TaRuO4 (Pmmm)

TaRuO4 was modelled from TaNbO4 (Pmmm; itself made from NbO2 by substitution) by replacing Nb by Ru.

Structure relaxed by r2SCAN in the program VASP. Also run on that structure: BLYP (Quantum ESPRESSO). Relaxed separately: PBEsol (GPAW) and the machine-learned potential SevenNet-0.

Computing times, on virtual CPUs of a shared AMD EPYC server
Method | k-points | One run
r2SCAN (VASP) | 11×5×5 | not given
r2SCAN (GPAW) | 11×5×5 | 7.4 min on 8 CPUs
PBEsol (GPAW) | 11×5×5 | 2.6 min on 8 CPUs
BLYP (Quantum ESPRESSO) | 11×5×5 | not given
LAK (VASP) | 11×5×5 | not given
SevenNet-0 | n/a | under 1 s on 1 CPU
One run is the wall time to compute the 12-atom cell from scratch, at fixed geometry with those k-points, plus any analysis of its bands, orbitals and charges, which differs between methods.

A machine-learned potential finds that this structure, once disturbed, distorts and gains at least 5 meV per atom. The density of states is a broadened average over interpolated bands, and can be 20% or more from the value at the Fermi level itself.

data_TaRuO4
_symmetry_space_group_name_H-M 'Pmmm'
_symmetry_Int_Tables_number 47
_cell_length_a 3.11
_cell_length_b 6.567
_cell_length_c 6.61
_cell_angle_alpha 90
_cell_angle_beta 90
_cell_angle_gamma 90
loop_
_atom_site_label
_atom_site_fract_x
_atom_site_fract_y
_atom_site_fract_z
O1 0 0.3022 0
O2 0.5 0.5 0.3099
O3 0 0.1979 0.5
O4 0.5 0 0.2067
Ru1 0.5 0.5 0
Ru2 0 0 0
Ta1 0.5 0 0.5
Ta2 0 0.5 0.5

Method | Formation energy (eV/atom) | Volume per atom (Å³) | Bulk modulus (GPa) | Density of states within 0.4 eV of E_F (states/eV per atom)
r2SCAN | −2.111 | 11.25 | n/a | 0.53
PBEsol | −1.914 | 11.10 | n/a | 0.59
SevenNet-0 | −1.917 | 11.49 | 233 | n/a
BLYP | n/a | n/a | n/a | 0.58

It has no band gap in r2SCAN, and the states at the Fermi level are mainly Ru d.

At 0 K, SevenNet-0 finds no imaginary vibration in a supercell of 24 atoms.